Relaxed structures: Mg4SnSiO8

In Mg4SnSiO8, every Sn atom was replaced by Ge, Zr or Hf. Each began in the structure of Mg4SnSiO8, and the atoms and the lattice relaxed within its symmetry.

Mg4SnSiO8 (C2/m), relaxed in PBE (VASP):
{"group": "C2/m", "cell": {"a": 10.407, "b": 5.971, "c": 6.033, "beta": 125.32}, "sites": [["Mg", "4e", 0.25, 0.25, 0], ["Mg", "4i", 0.1396, 0, 0.3837], ["O", "4i", 0.2119, 0.5, 0.2047], ["O", "4i", 0.2366, 0.5, 0.7611], ["O", "8j", 0.0009, 0.2774, 0.7744], ["Si", "2b", 0, 0.5, 0], ["Sn", "2d", 0, 0.5, 0.5]]}

Mg4ZrSiO8 (C2/m), relaxed in PBE (VASP):
{"group": "C2/m", "cell": {"a": 10.45, "b": 5.978, "c": 6.057, "beta": 125.3}, "sites": [["Mg", "4e", 0.25, 0.25, 0], ["Mg", "4i", 0.1374, 0, 0.3768], ["O", "4i", 0.2113, 0.5, 0.2058], ["O", "4i", 0.2385, 0.5, 0.7646], ["O", "8j", 0.0012, 0.2781, 0.7747], ["Si", "2b", 0, 0.5, 0], ["Zr", "2d", 0, 0.5, 0.5]]}

Mg4GeSiO8 (C2/m), held on the lattice of Mg4SnSiO8, relaxed in PBE (VASP):
{"group": "C2/m", "cell": {"a": 10.407, "b": 5.971, "c": 6.033, "beta": 125.32}, "sites": [["Ge", "2d", 0, 0.5, 0.5], ["Mg", "4e", 0.25, 0.25, 0], ["Mg", "4i", 0.1447, 0, 0.394], ["O", "4i", 0.2092, 0.5, 0.1975], ["O", "4i", 0.2192, 0.5, 0.7361], ["O", "8j", 0.001, 0.2826, 0.2402], ["Si", "2b", 0, 0.5, 0]]}
